Computed properties of TiPtS2Se2 (C2/m)

The starting structure is that of PtSe2 (P-3m1), with 1/2 of the Pt replaced by Ti and 1/2 of the Se replaced by S in one ordered arrangement.

VASP relaxed the cell in PBE+D3(BJ), with PBE PAW potentials (S, Ti_sv, Se, Pt), a 500 eV cutoff, Gaussian smearing of 0.1 eV. That geometry also served for r2SCAN+rVV10 (VASP).

Computing times, on virtual CPUs of a shared server
Method | k-points | One run
PBE+D3(BJ) (VASP) | 11×8×11 | 2.7 min on 4 CPUs
r2SCAN+rVV10 (VASP) | 11×8×11 | 5.1 min on 6 CPUs
One run is the wall time to compute the 6-atom cell from scratch, at fixed geometry with those k-points, plus any analysis of its bands, orbitals and charges, which differs between methods.

A machine-learned potential finds that this structure, once disturbed, distorts and gains at least 27 meV per atom. The density of states is a broadened average over interpolated bands, and can be 20% or more from the value at the Fermi level itself. The orbitals' densities at the program's own Fermi level add up to more than the PBE+D3(BJ) density of states. Two such values in three are over 10% too low, and some by half. The formation energy's elemental references include the S8 molecule.

data_TiPtS2Se2
_symmetry_space_group_name_H-M 'C2/m'
_symmetry_Int_Tables_number 12
_cell_length_a 12.354
_cell_length_b 3.54
_cell_length_c 5.922
_cell_angle_alpha 90
_cell_angle_beta 115.45
_cell_angle_gamma 90
loop_
_atom_site_label
_atom_site_fract_x
_atom_site_fract_y
_atom_site_fract_z
S1 0.3776 0 0.0552
Ti1 0 0 0
Se1 0.1389 0 0.4679
Pt1 0 0.5 0.5

Formation energy (eV/atom): PBE+D3(BJ) gives −0.757
Volume per atom (Å³): PBE+D3(BJ) gives 19.49
Density of states at E_F (states/eV per atom): PBE+D3(BJ) gives 0.18, r2SCAN+rVV10 gives 0.08

It has no band gap in PBE+D3(BJ), and the states at the Fermi level are mainly Ti d, Pt d and Se p.